Orthorhombic NaPtFeO3 from first principles

The starting structure is that of Na2PtO3 (Fddd), with the Na on one of its sites replaced by Fe.

VASP relaxed the atoms and the lattice in PBE+U, with PBE PAW potentials (O, Na_pv, Fe_pv, Pt), a 520 eV cutoff, Gaussian smearing of 0.05 eV, U = 5.3 eV on Fe d and 5×5×5 k-points along the computed cell's own vectors. r2SCAN was run once at that geometry, with no U, from the same starting spins. The spins are collinear and spin–orbit coupling is left out, so no moment has an orbital part. An atom's moment is the part within a sphere round it, so the atoms' moments needn't add up to the cell's. In a test, such moments on V to Ni lay typically 0.2 to 0.4 μB from measured ordered moments. In a test, a search of spin orders like the one below ended with antiparallel spins for three in four known antiferromagnets, and with parallel ones for seven in eight ferromagnets.

Computing times, on virtual CPUs of a shared Intel Xeon server
Method | k-points | Work | Runs | Total CPU time
PBE+U (VASP) | 5×5×5 | 1 cell of 24 atoms, relaxed | 16 | 25 h
r2SCAN (VASP) | 5×5×5 | 1 cell of 24 atoms, fixed geometry | 1 | 1.9 h
A total includes any relaxation, mostly from another method's geometry, and further runs for band edges, spin states, other properties or references, whose cells and meshes can differ.

A machine-learned potential finds that the relaxed structure, once disturbed, distorts and gains about 102 meV per atom or more. In a metal, r2SCAN tends to overstate moments. The PBE+U formation energy is against the pure elements, each relaxed by the same method but with no U on Fe. It includes the fitted corrections of Wang et al. (2021) that the Materials Project uses: −0.687 eV for each O and −2.256 eV for each Fe. In a test on known compounds, such values lay typically 0.05 eV per atom from measured enthalpies, and over 0.18 in one case of ten. It doesn't show whether the crystal is stable against other compounds.

The crystal is orthorhombic (Fddd). Its 24-atom cell in POSCAR format:
NaPtFeO3
1.0
3.1221 4.2385 0
-3.1221 4.2385 0
3.1221 0 10.7327
O Na Fe Pt
12 4 4 4
Direct
0.7599 0.2401 0
0.8107 0.6695 0.8714
0.318 0.2018 0.8714
0.6695 0.8107 0.1286
0.932 0.0482 0.6286
0.2018 0.318 0.1286
0.4393 0.5805 0.6286
0.0099 0.4901 0.5
0.5805 0.4393 0.3714
0.0482 0.932 0.3714
0.4901 0.0099 0.5
0.2401 0.7599 0
0.0928 0.9072 0.8145
0.3428 0.1572 0.3145
0.1572 0.3428 0.6855
0.9072 0.0928 0.1855
0.7477 0.2523 0.5046
0.5023 0.9977 0.9954
0.9977 0.5023 0.0046
0.2523 0.7477 0.4954
0.4248 0.5752 0.1504
0.8252 0.6748 0.3496
0.5752 0.4248 0.8496
0.6748 0.8252 0.6504

Spin moments in μB, in the same order of atoms:
PBE+U: 0.00 0.00 0.00 0.00 0.00 0.00 0.00 0.00 0.00 0.00 0.00 0.00 0.00 0.00 0.00 0.00 4.22 −4.22 4.22 −4.22 −0.04 0.04 0.04 −0.04
r2SCAN: 0.00 0.01 0.01 −0.01 −0.01 −0.01 −0.01 0.00 0.01 0.01 0.00 0.00 0.00 0.00 0.00 0.00 −4.03 4.03 −4.03 4.03 0.03 −0.02 −0.02 0.03

Property | Method and value
Net spin moment of the 24-atom cell | PBE+U gives 0.01 μB, r2SCAN gives 0.02 μB
Formation energy | PBE+U gives −1.096 eV/atom
Volume | PBE+U gives 11.84 Å³ per atom

In PBE+U the state given has antiparallel spins that cancel, and no gap or one of under 0.1 eV. Its spins started with sizes of 5 μB on Fe. The crystal was first relaxed from a start with parallel spins, and two other patterns of signs were then tried at that geometry. The lower lay 41 meV per atom of Fe below the first state, so it was relaxed in its turn and is the one given. The first had parallel spins, with a net moment of 19.60 μB for this cell. An order that wasn't tried may lie lower. The relaxation kept the symmetry of the atoms and their starting spins. Any distortions of under 0.02 Å were then averaged out.